Relaxed structures: InAl2B2As5

Films of InAl2B2As5 with (11-20) faces were cut to different thicknesses. Each has the bulk's composition, and bare surfaces. Indices refer to the conventional cell of the ordered crystal (R3m). The in-plane lattice was held at the bulk's, and all atoms relaxed.

InAl2B2As5 (R3m), relaxed in PBEsol:
{"group": "R3m", "cell": {"a": 3.796, "c": 48.093}, "sites": [["Al", "3a", 0, 0, 0.2012], ["Al", "3a", 0, 0, 0.9948], ["As", "3a", 0, 0, 0.0451], ["As", "3a", 0, 0, 0.2524], ["As", "3a", 0, 0, 0.4588], ["As", "3a", 0, 0, 0.6417], ["As", "3a", 0, 0, 0.848], ["B", "3a", 0, 0, 0.5987], ["B", "3a", 0, 0, 0.8049], ["In", "3a", 0, 0, 0.4045]]}

InAl2B2As5 (R3m), relaxed in r2SCAN+D3(BJ):
{"group": "R3m", "cell": {"a": 3.799, "c": 47.919}, "sites": [["Al", "3a", 0, 0, 0.0051], ["Al", "3a", 0, 0, 0.7989], ["As", "3a", 0, 0, 0.1517], ["As", "3a", 0, 0, 0.3578], ["As", "3a", 0, 0, 0.5415], ["As", "3a", 0, 0, 0.7479], ["As", "3a", 0, 0, 0.955], ["B", "3a", 0, 0, 0.1949], ["B", "3a", 0, 0, 0.401], ["In", "3a", 0, 0, 0.5959]]}

The (11-20) surface of InAl2B2As5 (R3m), 3.8 Å film, relaxed in r2SCAN:
20
Lattice="16.1798 -0.0135 0 -0.8959 6.5536 0 0 0 14.8979" pbc="T T F"
As 1.516 3.821 5.923
As 14.863 0.832 6.189
As 8.287 2.442 6.232
As 5.9 0.083 6.77
As 11.551 5.034 6.856
B 13.111 0.404 7.143
Al 15.685 2.955 7.051
B 6.525 2.006 7.166
Al 9.253 4.37 7.325
In 2.535 5.827 7.272
Al 9.701 1.093 7.573
In 2.983 2.55 7.625
B 6.077 5.283 7.732
B 12.663 3.681 7.755
Al 15.237 6.232 7.847
As 11.999 1.757 8.042
As 5.452 3.36 8.128
As 14.415 4.109 8.709
As 7.839 5.718 8.666
As 1.964 0.544 8.975

The (11-20) surface of InAl2B2As5 (R3m), 3.8 Å film, relaxed in PBEsol:
20
Lattice="16.18 0 0 -0.8904 6.5137 0 0 0 14.8979" pbc="T T F"
As 1.475 3.869 5.936
As 14.849 0.839 6.146
As 8.286 2.407 6.211
As 5.904 0.087 6.771
As 11.571 5.008 6.841
B 13.123 0.408 7.137
Al 15.697 2.92 7.112
B 6.537 1.993 7.167
Al 9.268 4.324 7.328
In 2.541 5.83 7.32
Al 9.714 1.067 7.57
In 2.986 2.573 7.578
B 6.091 5.25 7.731
B 12.677 3.665 7.761
Al 15.252 6.176 7.786
As 12.016 1.751 8.057
As 5.459 3.343 8.127
As 7.841 5.664 8.687
As 14.404 4.096 8.752
As 1.921 0.612 8.961

The (11-20) surface of InAl2B2As5 (R3m), 3.8 Å film, relaxed in r2SCAN+D3(BJ):
20
Lattice="16.1237 -0.0097 0 -0.8913 6.5198 0 0 0 14.8979" pbc="T T F"
As 1.506 3.812 5.915
As 14.814 0.832 6.176
As 8.26 2.43 6.22
As 5.881 0.077 6.756
As 11.517 5.003 6.839
B 13.067 0.403 7.136
Al 15.629 2.948 7.051
B 6.503 1.995 7.16
Al 9.223 4.348 7.325
In 2.523 5.806 7.274
Al 9.668 1.088 7.573
In 2.969 2.546 7.624
B 6.057 5.255 7.738
B 12.622 3.663 7.762
Al 15.184 6.208 7.847
As 11.962 1.744 8.059
As 5.435 3.337 8.142
As 14.368 4.092 8.722
As 7.814 5.69 8.678
As 1.952 0.552 8.983

The (11-20) surface of InAl2B2As5 (R3m), 5.7 Å film, relaxed in r2SCAN:
30
Lattice="16.1798 -0.0135 0 -0.8959 6.5536 0 0 0 16.7957" pbc="T T F"
As 1.858 3.365 5.895
As 14.798 0.845 6.13
As 8.356 2.236 6.219
In 2.381 5.758 6.628
Al 15.74 2.963 6.676
Al 9.187 4.331 6.908
As 5.824 0.077 7.15
As 11.57 5.05 7.136
B 13.286 0.45 7.501
B 6.764 1.959 7.511
Al 15.502 0.184 8.398
As 1.85 0.427 8.398
Al 9.41 1.624 8.398
As 11.947 1.773 8.398
In 2.807 2.872 8.398
As 5.448 3.321 8.398
B 12.624 3.724 8.398
As 14.61 4.258 8.398
B 5.985 5.313 8.398
As 7.966 5.764 8.398
B 13.286 0.45 9.295
B 6.764 1.959 9.285
As 5.824 0.077 9.646
As 11.57 5.05 9.659
Al 9.187 4.331 9.887
Al 15.74 2.963 10.12
In 2.381 5.758 10.168
As 8.356 2.236 10.576
As 14.798 0.845 10.666
As 1.858 3.365 10.9

The (11-20) surface of InAl2B2As5 (R3m), 5.7 Å film, relaxed in PBEsol:
30
Lattice="16.18 0 0 -0.8904 6.5137 0 0 0 16.7957" pbc="T T F"
As 1.886 3.32 5.904
As 14.777 0.844 6.118
As 8.349 2.207 6.201
Al 15.766 2.943 6.706
In 2.388 5.717 6.654
Al 9.193 4.304 6.911
As 5.832 0.082 7.146
As 11.583 5.039 7.133
B 13.272 0.473 7.495
B 6.771 1.952 7.506
Al 15.477 0.222 8.398
As 1.827 0.439 8.398
Al 9.39 1.645 8.398
As 11.939 1.788 8.398
In 2.822 2.875 8.398
As 5.462 3.304 8.398
B 12.631 3.726 8.398
As 14.613 4.26 8.398
B 5.992 5.29 8.398
As 7.966 5.743 8.398
B 13.272 0.473 9.3
B 6.771 1.952 9.289
As 5.832 0.082 9.65
As 11.583 5.039 9.663
Al 9.193 4.304 9.885
Al 15.766 2.943 10.09
In 2.388 5.717 10.142
As 8.349 2.207 10.595
As 14.777 0.844 10.677
As 1.886 3.32 10.892

The (11-20) surface of InAl2B2As5 (R3m), 5.7 Å film, relaxed in r2SCAN+D3(BJ):
30
Lattice="16.1237 -0.0097 0 -0.8913 6.5198 0 0 0 16.7957" pbc="T T F"
As 1.861 3.345 5.892
As 14.747 0.839 6.124
As 8.328 2.223 6.214
In 2.368 5.737 6.624
Al 15.69 2.952 6.67
Al 9.157 4.313 6.906
As 11.535 5.021 7.136
As 5.8 0.078 7.15
B 13.239 0.448 7.499
B 6.741 1.95 7.51
Al 15.443 0.191 8.398
As 1.837 0.431 8.398
Al 9.371 1.625 8.398
As 11.903 1.763 8.398
In 2.796 2.868 8.398
As 5.428 3.305 8.398
B 12.587 3.703 8.398
As 14.57 4.238 8.398
B 5.964 5.288 8.398
As 7.941 5.738 8.398
B 13.239 0.448 9.297
B 6.741 1.95 9.285
As 5.8 0.078 9.646
As 11.535 5.021 9.66
Al 9.157 4.313 9.89
Al 15.69 2.952 10.126
In 2.368 5.737 10.172
As 8.328 2.223 10.582
As 14.747 0.839 10.671
As 1.861 3.345 10.904

The (11-20) surface of InAl2B2As5 (R3m), 7.6 Å film, relaxed in r2SCAN:
40
Lattice="16.1798 -0.0135 0 -0.8959 6.5536 0 0 0 18.6936" pbc="T T F"
As 1.735 3.495 5.746
As 14.765 0.822 6.142
As 8.369 2.272 6.181
Al 15.685 3.02 6.707
In 2.707 5.733 6.668
As 5.285 6.425 6.72
As 11.622 4.991 6.755
Al 9.255 4.39 6.984
B 13.021 0.462 7.125
B 6.597 1.904 7.14
In 2.85 2.779 8.065
Al 15.854 0.029 8.205
Al 9.507 1.425 8.205
As 2.096 0.345 8.4
As 12.007 1.693 8.43
As 5.526 3.128 8.42
As 14.452 4.224 8.423
B 12.38 3.92 8.456
B 5.888 5.37 8.499
As 7.957 5.675 8.502
B 12.828 0.644 10.237
B 6.336 2.094 10.194
As 8.405 2.399 10.192
As 14.9 0.947 10.271
As 1.648 3.622 10.293
As 11.559 4.97 10.263
As 5.078 6.405 10.273
Al 15.406 3.306 10.489
Al 9.059 4.702 10.489
In 2.403 6.056 10.628
B 12.573 3.738 11.569
B 6.15 5.181 11.553
Al 9.703 1.114 11.71
As 12.07 1.714 11.938
In 3.155 2.457 12.026
As 5.733 3.148 11.974
Al 15.237 6.297 11.987
As 7.921 5.548 12.512
As 14.317 4.099 12.552
As 2.183 0.218 12.947

The (11-20) surface of InAl2B2As5 (R3m), 7.6 Å film, relaxed in PBEsol:
40
Lattice="16.18 0 0 -0.8904 6.5137 0 0 0 18.6936" pbc="T T F"
As 1.75 3.473 5.74
As 14.748 0.81 6.116
As 8.348 2.251 6.166
Al 15.712 2.991 6.737
In 2.72 5.696 6.704
As 11.637 4.975 6.787
As 5.3 6.405 6.751
Al 9.265 4.346 7.032
B 13.03 0.474 7.15
B 6.601 1.912 7.17
In 2.86 2.772 8.056
Al 15.841 0.048 8.191
Al 9.509 1.438 8.196
As 2.089 0.349 8.421
As 12.018 1.703 8.445
As 5.527 3.135 8.433
As 14.446 4.204 8.434
B 12.384 3.9 8.477
B 5.884 5.343 8.523
As 7.942 5.657 8.518
B 12.829 0.643 10.217
B 6.329 2.086 10.171
As 8.388 2.4 10.175
As 11.572 4.96 10.249
As 14.892 0.947 10.26
As 1.644 3.605 10.272
As 5.081 6.392 10.261
Al 15.395 3.305 10.503
Al 9.064 4.694 10.498
In 2.415 6.028 10.638
B 12.585 3.731 11.544
B 6.156 5.169 11.524
Al 9.71 1.089 11.662
As 12.083 1.718 11.907
As 5.745 3.148 11.943
In 3.165 2.439 11.99
Al 15.266 6.247 11.956
As 7.902 5.508 12.528
As 14.302 4.067 12.577
As 2.196 0.216 12.953

The (11-20) surface of InAl2B2As5 (R3m), 7.6 Å film, relaxed in r2SCAN+D3(BJ):
40
Lattice="16.1237 -0.0097 0 -0.8913 6.5198 0 0 0 18.6936" pbc="T T F"
As 1.731 3.476 5.743
As 14.715 0.822 6.136
As 8.34 2.261 6.175
Al 15.633 3.013 6.709
In 2.697 5.709 6.669
As 5.27 6.386 6.721
As 11.585 4.963 6.755
Al 9.223 4.373 6.984
B 12.977 0.462 7.124
B 6.575 1.895 7.139
In 2.842 2.77 8.063
Al 15.797 0.038 8.202
Al 9.475 1.424 8.201
As 2.088 0.344 8.406
As 11.966 1.686 8.433
As 5.506 3.112 8.423
As 14.404 4.206 8.428
B 12.336 3.899 8.459
B 5.866 5.34 8.503
As 7.931 5.648 8.509
B 12.782 0.639 10.235
B 6.312 2.08 10.191
As 8.376 2.388 10.185
As 14.849 0.946 10.266
As 1.642 3.604 10.287
As 11.52 4.946 10.261
As 5.061 6.372 10.271
Al 15.351 3.297 10.492
Al 9.029 4.684 10.493
In 2.396 6.03 10.631
B 12.531 3.721 11.57
B 6.129 5.155 11.555
Al 9.668 1.113 11.709
As 12.03 1.703 11.938
In 3.143 2.449 12.024
As 5.716 3.126 11.972
Al 15.187 6.273 11.985
As 7.895 5.521 12.519
As 14.269 4.082 12.558
As 2.177 0.217 12.951
